Relaxed structures: HfSi

Films of HfSi with (10-10) faces were cut to different thicknesses. Each has the bulk's composition, and bare surfaces. The in-plane lattice was held at the bulk's, and all atoms relaxed.

HfSi (P63/mmc), relaxed in PBEsol (GPAW):
{"group": "P6_3/mmc", "cell": {"a": 3.689, "c": 6.639}, "sites": [["Hf", "2a", 0, 0, 0], ["Si", "2d", "1/3", "2/3", 0.75]]}

The (10-10) surface of HfSi (P63/mmc), 6.4 Å film, relaxed in PBEsol (GPAW):
8
Lattice="3.6893 0 0 0 6.6394 0 0 0 18.3159" pbc="T T F"
Si 2.767 4.98 6.635
Hf 0.922 3.405 7.677
Hf 0.922 6.554 7.677
Si 2.767 1.66 8.448
Si 0.922 4.98 9.868
Hf 2.767 0.085 10.639
Hf 2.767 3.234 10.639
Si 0.922 1.66 11.681

The (10-10) surface of HfSi (P63/mmc), 9.6 Å film, relaxed in PBEsol (GPAW):
12
Lattice="3.6893 0 0 0 6.6394 0 0 0 21.5055" pbc="T T F"
Si 2.767 4.98 6.631
Hf 0.922 3.382 7.647
Hf 0.922 6.577 7.647
Si 2.767 1.66 8.522
Si 0.922 4.98 9.757
Hf 2.767 0 10.753
Hf 2.767 3.32 10.753
Si 0.922 1.66 11.749
Si 2.767 4.98 12.983
Hf 0.922 0.063 13.859
Hf 0.922 3.257 13.859
Si 2.767 1.66 14.875

The (10-10) surface of HfSi (P63/mmc), 12.8 Å film, relaxed in PBEsol (GPAW):
16
Lattice="3.6893 0 0 0 6.6394 0 0 0 24.695" pbc="T T F"
Si 2.767 4.98 6.605
Hf 0.922 3.388 7.634
Hf 0.922 6.571 7.634
Si 2.767 1.66 8.524
Si 0.922 4.98 9.744
Hf 2.767 0.008 10.754
Hf 2.767 3.312 10.754
Si 0.922 1.66 11.803
Si 2.767 4.98 12.892
Hf 0.922 3.327 13.941
Hf 0.922 6.632 13.941
Si 2.767 1.66 14.951
Si 0.922 4.98 16.171
Hf 2.767 0.068 17.061
Hf 2.767 3.252 17.061
Si 0.922 1.66 18.09

The (10-10) surface of HfSi (P63/mmc), 15.9 Å film, relaxed in PBEsol (GPAW):
20
Lattice="3.6893 0 0 0 6.6394 0 0 0 27.8846" pbc="T T F"
Si 2.767 4.98 6.603
Hf 0.922 3.386 7.63
Hf 0.922 6.573 7.63
Si 2.767 1.66 8.529
Si 0.922 4.98 9.733
Hf 2.767 0.001 10.752
Hf 2.767 3.319 10.752
Si 0.922 1.66 11.8
Si 2.767 4.98 12.887
Hf 0.922 0 13.942
Hf 0.922 3.32 13.942
Si 2.767 1.66 14.998
Si 0.922 4.98 16.084
Hf 2.767 -0.001 17.132
Hf 2.767 3.32 17.132
Si 0.922 1.66 18.151
Si 2.767 4.98 19.356
Hf 0.922 0.067 20.254
Hf 0.922 3.253 20.254
Si 2.767 1.66 21.282
